Crystal record: In7GaZrSe7 (P3m1)

In7GaZrSe7 was derived from In7GaTeSe7 (P3m1; itself made from InSe by substitution) by replacing Te by Zr.

Structure relaxed by r2SCAN+rVV10 in the program VASP. Relaxed separately: rev-vdW-DF2 (VASP).

Computing times, on virtual CPUs of a shared Intel Xeon server
Method | k-points | One run
r2SCAN+rVV10 (VASP) | 9×9×1 | not given
rev-vdW-DF2 (VASP) | 9×9×1 | not given
r2SCAN (GPAW) | 9×9×1 | 10 min on 6 CPUs
HSE06 (VASP) | 5×5×1 | not given
One run is the wall time to compute the 16-atom cell from scratch, at fixed geometry with those k-points, plus any analysis of its bands, orbitals and charges, which differs between methods.

An atom moved by 1.2 Å as the cell relaxed, so its bonds may not be those that it was built with. A machine-learned potential finds that this structure, once disturbed, distorts and gains at least 19 meV per atom. The density of states is a broadened average over interpolated bands, and can be 20% or more from the value at the Fermi level itself.

Formation energy (eV/atom): r2SCAN+rVV10 gives −0.519, rev-vdW-DF2 gives −0.387
Volume per atom (Å³): r2SCAN+rVV10 gives 28.51, rev-vdW-DF2 gives 28.57
Density of states within 0.4 eV of E_F (states/eV per atom): r2SCAN+rVV10 gives 0.34, rev-vdW-DF2 gives 0.38

It has no band gap in r2SCAN+rVV10, and the states at the Fermi level are mainly Zr d and In p.

The crystal is trigonal (P3m1). Its primitive cell in POSCAR format:
In7GaZrSe7
1.0
1.9303 3.3433 0
1.9303 -3.3433 0
0 0 -35.3395
Ga Se In Zr
1 7 7 1
Direct
0.3333 0.6667 0.4508
0.6667 0.3333 0.4187
0.6667 0.3333 0.0832
0.3333 0.6667 0.3286
0.3333 0.6667 0.173
0.6667 0.3333 0.9276
0.3333 0.6667 0.8395
0.3333 0.6667 0.6324
0 0 0.2902
0 0 0.2115
0.3333 0.6667 0.0448
0 0 0.8004
0 0 0.7171
0.3333 0.6667 0.9661
0.3333 0.6667 0.5254
0.6667 0.3333 0.5908